Relaxed structures: PtCuSn2

Biaxial strain was applied to PtCuSn2 in the (001) plane. Positive strain is tensile. Indices refer to the conventional cell of the ordered crystal (Pnnm). On the hexagonal axes of the simpler crystal in which Cu and Pt aren't told apart, (001) is of the type {11-20}. The atoms and the rest of the lattice relaxed, so that the only stress is the imposed one.

PtCuSn2 (Pnnm), -3% biaxial strain in the (001) plane, relaxed in PBE (Quantum ESPRESSO) (doubtful):
{"group": "Pnnm", "cell": {"a": 5.135, "b": 6.896, "c": 4.398}, "sites": [["Cu", "2d", 0, 0.5, 0.5], ["Pt", "2a", 0, 0, 0], ["Sn", "4g", 0.2401, 0.6476, 0]]}

PtCuSn2 (Pnnm), -1.5% biaxial strain in the (001) plane, relaxed in PBE (Quantum ESPRESSO) (doubtful):
{"group": "Pnnm", "cell": {"a": 5.215, "b": 7.003, "c": 4.32}, "sites": [["Cu", "2d", 0, 0.5, 0.5], ["Pt", "2a", 0, 0, 0], ["Sn", "4g", 0.2396, 0.6521, 0]]}

PtCuSn2 (Pnnm), +1.5% biaxial strain in the (001) plane, relaxed in PBE (Quantum ESPRESSO) (doubtful):
{"group": "Pnnm", "cell": {"a": 5.374, "b": 7.216, "c": 4.181}, "sites": [["Cu", "2d", 0, 0.5, 0.5], ["Pt", "2a", 0, 0, 0], ["Sn", "4g", 0.2408, 0.6614, 0]]}

PtCuSn2 (Pnnm), +3% biaxial strain in the (001) plane, relaxed in PBE (Quantum ESPRESSO) (doubtful):
{"group": "Pnnm", "cell": {"a": 5.453, "b": 7.322, "c": 4.106}, "sites": [["Cu", "2d", 0, 0.5, 0.5], ["Pt", "2a", 0, 0, 0], ["Sn", "4g", 0.242, 0.6665, 0]]}

PtCuSn2 (Pnnm), +3% biaxial strain in the (001) plane, other dimensions held, relaxed in PBE (Quantum ESPRESSO) (doubtful):
{"group": "Pnnm", "cell": {"a": 5.453, "b": 7.322, "c": 4.254}, "sites": [["Cu", "2d", 0, 0.5, 0.5], ["Pt", "2a", 0, 0, 0], ["Sn", "4g", 0.2429, 0.6613, 0]]}
